Crystal record: EuCo6Ge6 (Cmcm)

The starting structure is that of DyFe6Ge6 (Cmcm), with Dy replaced by Eu, and Fe replaced by Co.

VASP relaxed the atoms and the lattice in PBE+U, with PBE PAW potentials (Co, Ge_d, Eu), a 520 eV cutoff, Gaussian smearing of 0.1 eV, U = 6 eV on Eu f and 4×4×5 k-points along the computed cell's own vectors. The spins are collinear and spin–orbit coupling is left out, so no moment has an orbital part. An atom's moment is the part within a sphere round it, so the atoms' moments needn't add up to the cell's. In a test, a search of spin orders like the one below ended with antiparallel spins for three in four known antiferromagnets, and with parallel ones for seven in eight ferromagnets.

Computing times, on virtual CPUs of a shared server
Method | k-points | Work | Runs | Total CPU time
PBE+U (VASP) | 4×4×5 | 1 cell of 26 atoms, relaxed | 4 | 59 h
A total includes any relaxation, mostly from another method's geometry, and further runs for band edges, spin states, other properties or references, whose cells and meshes can differ.

The PBE+U formation energy is against the pure elements, each relaxed by the same method, and has no fitted corrections. In a test on known compounds, such values lay typically 0.05 eV per atom from measured enthalpies, and over 0.18 in one case of ten. It doesn't show whether the crystal is stable against other compounds.

Net spin moment of the 26-atom cell: PBE+U gives 13.84 μB
Formation energy: PBE+U gives −0.242 eV/atom
Volume: PBE+U gives 13.84 Å³ per atom

In PBE+U the state given has parallel spins, and no gap or one of under 0.1 eV. Its spins started with sizes of 2.5 μB on Co and 7 μB on Eu. The crystal was first relaxed from a start with the spin of Eu opposed to those of the 3d metals, and two other patterns of signs were then tried at that geometry. The first state is the one given. The nearest other had antiparallel spins that cancel, and lay 4 meV per atom of Eu above it. So small a difference leaves the true order open. The relaxation kept the symmetry of the atoms and their starting spins. Any distortions of under 0.02 Å were then averaged out.

The crystal is orthorhombic (Cmcm). Its 26-atom cell in fractional coordinates:
a, b, c = 9.72, 9.72, 5.129 Å; α, β, γ = 90°, 90°, 132.03°
Co 0.5 0 0.5
Co 0 0.5 0.5
Co 0.5 0 0
Co 0 0.5 0
Co 0.7464 0.7464 0.5
Co 0.7464 0.7464 0
Co 0.2536 0.2536 0.5
Co 0.2536 0.2536 0
Co 0.6206 0.8704 0.75
Co 0.8704 0.6206 0.25
Co 0.3794 0.1296 0.25
Co 0.1296 0.3794 0.75
Ge 0.9583 0.0417 0.75
Ge 0.0417 0.9583 0.25
Ge 0.4592 0.5408 0.75
Ge 0.5408 0.4592 0.25
Ge 0.7882 0.2118 0.75
Ge 0.2118 0.7882 0.25
Ge 0.2949 0.7051 0.75
Ge 0.7051 0.2949 0.25
Ge 0.5296 0.7782 0.25
Ge 0.7782 0.5296 0.75
Ge 0.4704 0.2218 0.75
Ge 0.2218 0.4704 0.25
Eu 0.8732 0.1268 0.25
Eu 0.1268 0.8732 0.75

Spin moments in μB, in the same order of atoms:
PBE+U: −0.01 −0.01 −0.01 −0.01 −0.02 −0.02 −0.02 −0.02 −0.02 −0.02 −0.02 −0.02 0.01 0.01 0.00 0.00 0.00 0.00 0.00 0.00 0.00 0.00 0.00 0.00 6.66 6.66